Relaxed structures: Cd2Hg2ZnS5

One point defect at a time was put into Cd2Hg2ZnS5: Cd vacancy (site 1 of 2); Cd-on-Hg antisite (site 1 of 2). The perfect cell has 50 atoms. Its lattice was held, and the atoms relaxed.

Cd2Hg2ZnS5 (Cm), relaxed in r2SCAN:
{"group": "Cm", "cell": {"a": 13.58, "b": 4.082, "c": 10.051, "beta": 119.16}, "sites": [["Cd", "2a", 0.1044, 0.5, 0.4118], ["Cd", "2a", 0.4937, 0.5, 0.9964], ["Hg", "2a", 0.296, 0.5, 0.188], ["Hg", "2a", 0.4081, 0, 0.6064], ["S", "2a", 0.0038, 0, 0.2551], ["S", "2a", 0.115, 0.5, 0.6718], ["S", "2a", 0.1913, 0, 0.0268], ["S", "2a", 0.3026, 0.5, 0.4467], ["S", "2a", 0.3857, 0, 0.8469], ["Zn", "2a", 0.1995, 0, 0.8001]]}

A neutral Cd vacancy (site 1 of 2) in Cd2Hg2ZnS5 (Cm), 50-atom cell, relaxed in r2SCAN:
49
Lattice="-4.918 0 8.7652 6.7901 -10.2056 0.0158 6.7901 10.2056 0.0158" pbc="T T T"
Cd 6.851 -2.045 0.049
Cd 6.851 2.045 0.049
Cd 6.872 -6.223 0.084
Cd 6.872 6.223 0.084
S 0.8 -1.885 1.228
S 0.8 1.885 1.228
S 7.584 -4.108 1.355
S 7.584 0 1.38
S 7.584 4.108 1.355
Zn 3.038 -2.035 1.747
Zn 3.038 2.035 1.747
Zn 3.106 -6.131 1.765
Zn 9.904 0 1.752
Zn 3.106 6.131 1.765
S 3.619 -4.074 2.889
S 10.429 -2.041 2.924
S 3.61 0 2.91
S 10.429 2.041 2.924
S 3.619 4.074 2.889
Hg 6.218 -8.224 3.299
Hg 6.218 8.224 3.299
Hg 6.12 -4.1 3.482
Hg 6.094 0 3.506
Hg 6.12 4.1 3.482
S 6.738 -6.177 4.849
S 6.738 6.177 4.849
S 6.745 -2.059 4.892
S -0.093 0 4.879
S 6.745 2.059 4.892
Cd 2.473 -4.078 5.174
Cd 9.297 -1.981 5.221
Cd 2.431 0 5.187
Cd 9.297 1.981 5.221
Cd 2.473 4.078 5.174
S 3.07 -6.124 6.545
S 3.07 6.124 6.545
S 3.101 -2.039 6.554
S 3.101 2.039 6.554
S 9.718 0 6.685
Hg -1.22 -4.077 7.123
Hg -1.44 0 7.11
Hg -1.22 4.077 7.123
Hg 5.605 -1.897 7.216
Hg 5.605 1.897 7.216
S -0.597 -6.131 8.523
S -0.603 -2.017 8.525
S -0.603 2.017 8.525
S -0.597 6.131 8.523
S 6.338 0 8.638

A neutral Cd vacancy (site 1 of 2) in Cd2Hg2ZnS5 (Cm), 50-atom cell, relaxed in PBEsol:
49
Lattice="-4.8796 0 8.6865 6.7318 -10.1288 0.0126 6.7318 10.1288 0.0126" pbc="T T T"
Cd 6.786 -2.031 0.044
Cd 6.786 2.031 0.044
Cd 6.813 -6.184 0.086
Cd 6.813 6.184 0.086
S 0.774 -1.845 1.203
S 0.774 1.845 1.203
S 7.511 -4.079 1.337
S 7.511 4.079 1.337
S 7.514 0 1.358
Zn 3 -2.02 1.73
Zn 9.825 0 1.723
Zn 3 2.02 1.73
Zn 3.079 -6.087 1.752
Zn 3.079 6.087 1.752
S 3.587 -4.042 2.864
S 10.341 -2.022 2.9
S 3.583 0 2.881
S 10.341 2.022 2.9
S 3.587 4.042 2.864
Hg 6.164 -8.148 3.276
Hg 6.164 8.148 3.276
Hg 6.069 -4.061 3.447
Hg 6.069 4.061 3.447
Hg 6.05 0 3.467
S 6.678 -6.125 4.8
S 6.688 -2.039 4.846
S -0.088 0 4.825
S 6.688 2.039 4.846
S 6.678 6.125 4.8
Cd 2.45 -4.05 5.129
Cd 2.414 0 5.136
Cd 2.45 4.05 5.129
Cd 9.217 -1.954 5.178
Cd 9.217 1.954 5.178
S 3.04 -6.082 6.485
S 3.074 -2.023 6.493
S 3.074 2.023 6.493
S 3.04 6.082 6.485
S 9.631 0 6.65
Hg -1.409 0 7.027
Hg -1.214 -4.046 7.055
Hg 5.551 -1.889 7.146
Hg 5.551 1.889 7.146
Hg -1.214 4.046 7.055
S -0.595 -6.086 8.438
S -0.606 -2.001 8.439
S -0.606 2.001 8.439
S -0.595 6.086 8.438
S 6.302 0 8.546

A neutral Cd-on-Hg antisite (site 1 of 2) in Cd2Hg2ZnS5 (Cm), 50-atom cell, relaxed in r2SCAN:
50
Lattice="-4.918 0 8.7652 6.7901 -10.2056 0.0158 6.7901 10.2056 0.0158" pbc="T T T"
Cd 6.859 -6.123 0.048
Cd 6.855 -2.041 0.047
Cd 0.062 0 0.031
Cd 6.859 2.041 0.048
Cd 6.852 6.123 0.047
S 0.799 -2.041 1.344
S 0.798 2.039 1.345
S 7.588 -4.081 1.364
S 7.588 -0.001 1.364
S 7.589 4.084 1.36
Zn 3.097 -6.122 1.762
Zn 3.098 -2.041 1.762
Zn 9.89 -0.001 1.773
Zn 3.097 2.04 1.762
Zn 3.1 6.124 1.757
S 3.616 -4.081 2.89
S 10.405 -2.041 2.905
S 3.616 -0.001 2.89
S 10.405 2.04 2.902
S 3.615 4.084 2.886
Hg 6.103 -8.165 3.469
Hg 6.105 -4.078 3.474
Hg 6.105 -0.004 3.474
Hg 6.103 4.083 3.469
Hg 6.104 8.164 3.468
S 6.751 -6.124 4.873
S 6.749 -2.041 4.889
S -0.039 -0.001 4.857
S 6.751 2.042 4.873
S 6.751 6.124 4.873
Cd 2.479 -4.078 5.171
Cd 9.271 -2.041 5.183
Cd 2.479 -0.004 5.171
Cd 9.271 2.042 5.183
Cd 2.481 4.081 5.167
S 3.077 -6.122 6.545
S 3.077 2.04 6.545
S 3.075 6.123 6.545
S 3.09 -2.041 6.551
S 9.865 0.001 6.561
Hg -1.223 -4.086 7.125
Cd 5.558 -2.041 7.129
Hg -1.223 0.004 7.125
Hg 5.57 2.033 7.144
Hg -1.22 4.09 7.128
S -0.595 -6.128 8.539
S -0.596 -2.041 8.538
S 6.19 -0.022 8.543
S -0.595 2.045 8.539
S -0.601 6.146 8.527

A neutral Cd-on-Hg antisite (site 1 of 2) in Cd2Hg2ZnS5 (Cm), 50-atom cell, relaxed in PBEsol:
50
Lattice="-4.8796 0 8.6865 6.7318 -10.1288 0.0126 6.7318 10.1288 0.0126" pbc="T T T"
Cd 6.796 -6.077 0.042
Cd 6.794 -2.026 0.042
Cd 0.058 -0.001 0.028
Cd 6.796 2.025 0.042
Cd 6.79 6.078 0.04
S 7.515 -4.051 1.347
S 0.785 -2.026 1.331
S 7.515 0 1.347
S 0.784 2.023 1.33
S 7.515 4.054 1.342
Zn 3.07 -6.077 1.747
Zn 3.071 -2.026 1.747
Zn 3.07 2.025 1.747
Zn 3.072 6.078 1.743
Zn 9.804 -0.001 1.756
S 3.588 -4.051 2.866
S 10.318 -2.026 2.879
S 3.588 -0.001 2.866
S 10.318 2.024 2.876
S 3.587 4.053 2.863
Hg 6.056 -8.104 3.436
Hg 6.057 -4.049 3.442
Hg 6.057 -0.003 3.442
Hg 6.056 4.053 3.436
Hg 6.057 8.103 3.436
S 6.691 -6.079 4.824
S 6.689 -2.026 4.839
S -0.04 0 4.812
S 6.691 2.027 4.824
S 6.691 6.078 4.825
Cd 2.456 -4.048 5.124
Cd 9.188 -2.026 5.135
Cd 2.456 -0.004 5.124
Cd 9.189 2.026 5.133
Cd 2.457 4.051 5.121
S 3.048 -6.076 6.484
S 3.061 -2.026 6.489
S 9.78 0.001 6.496
S 3.048 2.025 6.484
S 3.048 6.076 6.484
Hg -1.215 -4.055 7.059
Cd 5.508 -2.026 7.059
Hg -1.215 0.004 7.059
Hg 5.518 2.016 7.073
Hg -1.214 4.062 7.06
S -0.6 6.099 8.443
S -0.595 -6.083 8.453
S -0.595 -2.026 8.452
S 6.131 -0.022 8.456
S -0.595 2.031 8.453
